Crystal record: MgCdHgZnTe4 (I-4)

MgCdHgZnTe4 was built from MgCd2ZnTe4 (I-4; itself made from CdZnTe2 by substitution) by replacing 50% of the Cd by Hg in an ordered pattern.

VASP relaxed the cell in LDA, with PBE PAW potentials (Mg, Zn, Cd, Te, Hg), a 450 eV cutoff, Gaussian smearing of 0.02 eV. That geometry also served for the hybrid HSE06@PBE (GPAW) and rSCAN (GPAW). A copy was also relaxed with the machine-learned potential PET-OMat-S.

Computing times, on virtual CPUs of a shared server
Method | k-points | One run
LDA (VASP) | 5×5×5 | not given
rSCAN (GPAW) | 5×5×5 | 15 min on 6 CPUs
HSE06@PBE (GPAW) | 3×3×3 | 1.7 min on 4 CPUs
PET-OMat-S | n/a | under 1 s on 1 CPU
One run is the wall time to compute the 8-atom cell from scratch, at fixed geometry with those k-points, plus any analysis of its bands, orbitals and charges, which differs between methods.

Spin-orbit coupling is left out of the properties listed below, though the crystal holds Hg and Te.

Property | Method and value
Band gap (eV) | LDA gives 0.75, HSE06@PBE gives 1.67, rSCAN gives 1.38
Formation energy (eV/atom) | LDA gives −0.423, PET-OMat-S gives −0.487
Volume per atom (Å³) | LDA gives 31.43, PET-OMat-S gives 34.18
Bulk modulus (GPa) | PET-OMat-S gives 36
Harmonic-mean electron mass (m_e) | LDA gives 0.068
Harmonic-mean hole mass (m_e) | LDA gives 0.16

In LDA the gap is direct; the valence edge is mainly Te p; the conduction edge is mainly Te s and Hg s.

At 0 K, LDA finds no imaginary vibration at the zone centre.

data_MgCdHgZnTe4
_symmetry_space_group_name_H-M 'I-4'
_symmetry_Int_Tables_number 82
_cell_length_a 6.306
_cell_length_b 6.306
_cell_length_c 12.645
_cell_angle_alpha 90
_cell_angle_beta 90
_cell_angle_gamma 90
loop_
_atom_site_label
_atom_site_fract_x
_atom_site_fract_y
_atom_site_fract_z
Mg1 0 0 0
Zn1 0 0.5 0.25
Hg1 0.5 0 0.25
Cd1 0 0 0.5
Te1 0.2384 0.2648 0.3711

Mg has 4 Te at 2.75 Å; Zn has 4 Te at 2.61 Å; Cd has 4 Te at 2.78 Å.